Computed properties of ScAl2N3 (I-4m2)

ScAl2N3 was built from GaAl2N3 (I-4m2; itself made from AlN by substitution) by replacing Ga by Sc.

The geometry is from PBEsol (Quantum ESPRESSO, 50 Ry cutoff) under symmetry constraints. Single-point runs followed with SCAN (VASP). Values from the machine-learned potential PET-OMat-S follow a separate relaxation.

Computing times, on virtual CPUs of a shared server
Method | k-points | One run
PBEsol (Quantum ESPRESSO) | 8×8×8 | 1.8 min on 1 CPU
SCAN (VASP) | 8×8×8 | not given
PET-OMat-S | n/a | under 1 s on 1 CPU
One run is the wall time to compute the 6-atom cell from scratch, at fixed geometry with those k-points, plus any analysis of its bands, orbitals and charges, which differs between methods.

A mobility here is the drift mobility that phonons alone allow, with no impurities, defects or alloy disorder; a Hall mobility can be 0.6 to 2 times that. It is from the Boltzmann equation at the PBEsol geometry, with bands fitted to a separate HSE06 run and spin–orbit coupling added. The phonons and couplings are PBE's, but their electric fields are screened by a lower permittivity, from a rule tuned to measured ones. In tests it was 0.7 to 1.1 times the highest measured mobility for the purest crystals (Si, Ge, GaAs and InP), and 0.5 to 3 times it for most others. A change of under about 10% can be numerical. For holes, two kinds of valley lie so close in energy that HSE06's usual error could change the mobility greatly.

The crystal is tetragonal (I-4m2). Its primitive cell in POSCAR format:
ScAl2N3
1.0
0 -3.1998 0
-3.1998 0 0
1.5999 -1.5999 -6.8349
N Al Sc
3 2 1
Direct
0.0951 0.4049 0.8098
0.4049 0.0951 0.1902
0.75 0.75 0.5
0.6727 0.3273 0.6546
0.3273 0.6727 0.3454
0 0 0

Method | Band gap (eV) | Formation energy (eV/atom) | Volume per atom (Å³) | Electron mobility at 300 K (mean over directions), in cm²/(V s)
PBEsol | 2.36 | −1.485 | 11.66 | 458
PET-OMat-S | n/a | −1.441 | 11.91 | n/a
SCAN | 2.91 | n/a | n/a | n/a

In PBEsol the gap is nearly direct; the valence edge is mainly N p.

At 0 K, PBEsol finds no imaginary vibration at the zone centre.